Relaxed structures: In2GaAl3N6

In In2GaAl3N6, one In atom in 6 (site 1 of 2) was replaced by Zn or Zr. All runs used one cell of 36 atoms, in which the atoms and the lattice relaxed.

Zn substituting for In (site 1 of 2) in In2GaAl3N6 (Cm), 1 in 6, relaxed in PBEsol (VASP):
36
Lattice="1.9043 0.5141 -7.458 -4.5267 -6.2083 -0.0037 -7.0361 3.0865 -0.0037" pbc="T T T"
N -7.216 -1.948 -6.807
N -0.995 -1.942 -6.815
N -1.837 1.178 -6.815
N -3.816 -1.03 -6.325
N -2.994 -4.133 -6.24
N -4.667 2.064 -6.24
Al -8.75 -2.362 -5.773
Al -2.558 -2.339 -5.785
Al -3.387 0.734 -5.785
In -5.661 -1.528 -5.391
In -4.869 -4.639 -5.342
In -6.542 1.558 -5.342
N -5.439 -3.119 -3.996
N -6.27 -0.042 -3.996
N -0.08 -0.022 -3.967
N -8.482 -2.29 -3.89
N -2.273 -2.279 -3.877
N -3.111 0.826 -3.877
Al -7.161 -3.572 -3.303
Al -7.985 -0.517 -3.303
Al -1.81 -0.489 -3.302
Al -10.109 -2.729 -2.938
Al -3.93 -2.701 -2.921
Al -4.755 0.357 -2.921
N -3.53 -4.276 -1.922
N -4.433 -1.197 -1.895
N -5.203 1.918 -1.922
N -6.916 -3.436 -1.434
N -7.705 -0.512 -1.434
N -1.575 -0.425 -1.426
In -5.341 -4.719 -0.877
Zn -6.141 -1.658 -0.881
In -6.99 1.39 -0.877
Ga -8.496 -3.935 -0.467
Ga -9.322 -0.875 -0.467
Ga -3.202 -0.865 -0.461

Zr substituting for In (site 1 of 2) in In2GaAl3N6 (Cm), 1 in 6, relaxed in PBEsol (VASP):
36
Lattice="1.9164 0.5174 -7.4953 -4.5428 -6.2718 -0.0021 -7.082 3.1332 -0.0021" pbc="T T T"
N -7.239 -1.954 -6.864
N -1.015 -1.957 -6.853
N -1.862 1.181 -6.853
N -2.979 -4.168 -6.263
N -3.843 -1.038 -6.317
N -4.672 2.102 -6.263
Al -8.784 -2.372 -5.809
Al -2.548 -2.379 -5.799
Al -3.399 0.774 -5.799
In -4.876 -4.685 -5.366
In -6.571 1.594 -5.366
In -5.748 -1.552 -5.347
N -5.47 -3.163 -3.989
N -6.319 -0.02 -3.989
N -0.073 -0.02 -3.987
N -8.505 -2.296 -3.908
N -2.288 -2.288 -3.896
N -3.129 0.825 -3.896
Al -7.205 -3.632 -3.338
Al -8.054 -0.488 -3.338
Al -1.798 -0.485 -3.33
Al -3.93 -2.752 -2.962
Al -10.154 -2.742 -2.967
Al -4.781 0.4 -2.962
N -3.523 -4.315 -1.953
N -5.215 1.956 -1.953
N -4.47 -1.207 -1.912
N -1.597 -0.431 -1.456
N -6.942 -3.501 -1.442
N -7.761 -0.468 -1.442
In -5.335 -4.826 -0.883
Zr -6.216 -1.678 -0.868
In -7.039 1.486 -0.883
Ga -8.569 -4 -0.451
Ga -9.418 -0.856 -0.451
Ga -3.172 -0.857 -0.439
